Tetragonal TiCoNiSi2 from first principles

TiCoNiSi2 was derived from HfCoNiSi2 (I-4m2; itself made from Co2HfSi2 by substitution) by replacing Hf by Ti.

The geometry is from PBEsol (VASP, 450 eV cutoff) under symmetry constraints. Values from the machine-learned potential PET-OMat-S follow a separate relaxation.

Computing times, on virtual CPUs of a shared server
Method | k-points | One run
PBEsol (VASP) | 10×10×10 | 87 s on 1 CPU
PET-OMat-S | n/a | under 1 s on 1 CPU
One run is the wall time to compute the 5-atom cell from scratch, at fixed geometry with those k-points, plus any analysis of its bands, orbitals and charges, which differs between methods.

The density of states is a broadened average over interpolated bands, and can be 20% or more from the value at the Fermi level itself. The properties listed below are for a state with no moment on Co or Ni.

data_TiCoNiSi2
_symmetry_space_group_name_H-M 'I-4m2'
_symmetry_Int_Tables_number 119
_cell_length_a 3.568
_cell_length_b 3.568
_cell_length_c 9.826
_cell_angle_alpha 90
_cell_angle_beta 90
_cell_angle_gamma 90
loop_
_atom_site_label
_atom_site_fract_x
_atom_site_fract_y
_atom_site_fract_z
Si1 0 0 0.3848
Co1 0 0.5 0.25
Ni1 0.5 0 0.25
Ti1 0 0 0

At 0 K, PET-OMat-S finds no imaginary vibration in a supercell of 40 atoms.

Method | Formation energy (eV/atom) | Volume per atom (Å³) | Bulk modulus (GPa) | Density of states at E_F (states/eV per atom)
PBEsol | −0.689 | 12.51 | n/a | 0.77
PET-OMat-S | −0.615 | 12.87 | 168 | n/a

It has no band gap in PBEsol, and the states at the Fermi level are mainly Co d, Ti d and Ni d.